Crystal record: LiCu3 (Pmm2)

LiCu3 was built from PdCu3 (Pmm2) by replacing Pd by Li.

r2SCAN: meta-GGA DFT (our DFT code), gave the structure
PBEsol: plane-wave DFT (our DFT code), relaxed for itself

Computing times, on virtual CPUs of a shared AMD EPYC server
Method | k-points | One run
r2SCAN (our DFT code) | 14×9×9 | 72 s on 1 CPU
PBEsol (our DFT code) | 14×9×9 | 52 s on 1 CPU
rMS-RPBEl (VASP) | 14×9×9 | not given
revTPSS (VASP) | 14×9×9 | not given
HSE06 (our DFT code) | 11×7×7 | 76 s on 2 CPUs
HISS (our DFT code) | 11×7×7 | 76 s on 2 CPUs
One run is the wall time to compute the 4-atom cell from scratch, at fixed geometry with those k-points, plus any analysis of its bands, orbitals and charges, which differs between methods.

The plasma energy is the unscreened one, from the bands' slopes on the Fermi surface, which was sampled on a fine grid of its own, and not on the k-mesh. It is not the plasmon's energy, which is shifted by transitions between bands. Among metals that have been measured, Drude fits to optical data mostly come within 10% of such values for simple and noble metals. They are up to about 40% lower for transition metals and their compounds, and lower still for strongly correlated ones. The mean over directions is a root mean square. The resistivity is only the part that phonons cause in a perfect, ordered crystal, by the Boltzmann equation with harmonic phonons and no thermal expansion. In tests, half of 74 compounds measured 1.1 to 2 times r2SCAN's value, or 1.2 to 2.1 times PBEsol's, in part from their defects. A quarter measured more, carbides often several times as much, and a few about a third less than was computed. The mean over directions is the inverse of the mean conductivity, and is near a polycrystal's value.

The crystal is orthorhombic (Pmm2). Its primitive cell in POSCAR format:
LiCu3
1.0
2.5232 0 0
0 4.1702 0
0 0 4.4279
Cu Li
3 1
Direct
0 0.5 0.3444
0.5 0 0.5144
0.5 0.5 0.8379
0 0 0.0166

Property | r2SCAN | PBEsol
Formation energy (eV/atom) | 0.001 | −0.006
Volume per atom (Å³) | 11.65 | 11.49
Resistivity from phonons at 300 K (mean over directions), in μΩ cm | 4.47 | 4.23
Drude plasma energy (mean over directions), in eV | 7.55 | 7.44

It has no band gap in r2SCAN. It has none in HSE06 or HISS either.

At 0 K, r2SCAN finds no imaginary vibration in a supercell of 180 atoms.